Relaxed structures: Al2CO

Films of Al2CO with (11-20) faces were cut to different thicknesses. Each has the bulk's composition, and bare surfaces. The in-plane lattice was held at the bulk's, and all atoms relaxed.

Al2CO (P-6m2), relaxed in LDA (Quantum ESPRESSO):
{"group": "P-6m2", "cell": {"a": 3.426, "c": 4.038}, "sites": [["Al", "1a", 0, 0, 0], ["Al", "1f", "2/3", "1/3", 0.5], ["C", "1b", 0, 0, 0.5], ["O", "1e", "2/3", "1/3", 0]]}

The (11-20) surface of Al2CO (P-6m2), 3.4 Å film, relaxed in LDA (Quantum ESPRESSO):
8
Lattice="4.0385 0 0 0 5.9341 0 0 0 14.7147" pbc="T T F"
C 0.252 3.08 6.183
Al 2.272 3.128 6.321
O 2.272 4.854 7.001
Al 0.252 4.762 7.106
Al 0.252 1.795 7.608
O 2.272 1.887 7.713
Al 2.272 0.161 8.394
C 0.252 0.113 8.532

The (11-20) surface of Al2CO (P-6m2), 5.1 Å film, relaxed in LDA (Quantum ESPRESSO):
12
Lattice="4.0385 0 0 0 5.9341 0 0 0 16.4293" pbc="T T F"
C 0.252 2.927 6.394
Al 2.272 3 6.459
Al 0.252 4.805 6.743
O 2.272 4.898 6.681
C 0.252 0.112 8.215
Al 2.272 0.081 8.215
Al 0.252 2.071 8.215
O 2.272 2.082 8.215
Al 0.252 4.805 9.687
O 2.272 4.898 9.748
C 0.252 2.927 10.035
Al 2.272 3 9.97

The (11-20) surface of Al2CO (P-6m2), 6.9 Å film, relaxed in LDA (Quantum ESPRESSO):
16
Lattice="4.0385 0 0 0 5.9341 0 0 0 18.144" pbc="T T F"
C 0.252 2.939 6.308
Al 2.272 2.996 6.381
O 2.272 4.801 6.933
Al 0.252 4.742 6.959
Al 0.252 2.043 8.076
O 2.272 2.049 8.118
Al 2.272 0.091 8.337
C 0.252 0.119 8.36
C 0.252 3.086 9.784
Al 2.272 3.058 9.807
O 2.272 5.017 10.026
Al 0.252 5.01 10.068
Al 0.252 1.775 11.185
O 2.272 1.834 11.211
Al 2.272 0.029 11.763
C 0.252 5.906 11.836

The (11-20) surface of Al2CO (P-6m2), 8.6 Å film, relaxed in LDA (Quantum ESPRESSO):
20
Lattice="4.0385 0 0 0 5.9341 0 0 0 19.8587" pbc="T T F"
C 0.252 2.883 6.379
Al 2.272 2.948 6.439
Al 0.252 4.737 6.838
O 2.272 4.8 6.796
C 0.252 0.094 8.243
Al 2.272 0.073 8.223
Al 0.252 2.045 8.19
O 2.272 2.049 8.232
C 0.252 3.043 9.929
Al 2.272 3.036 9.929
Al 0.252 5.013 9.929
O 2.272 5.037 9.929
C 0.252 0.094 11.616
Al 2.272 0.073 11.635
O 2.272 2.049 11.627
Al 0.252 2.045 11.668
Al 0.252 4.737 13.02
O 2.272 4.8 13.063
Al 2.272 2.948 13.419
C 0.252 2.883 13.48
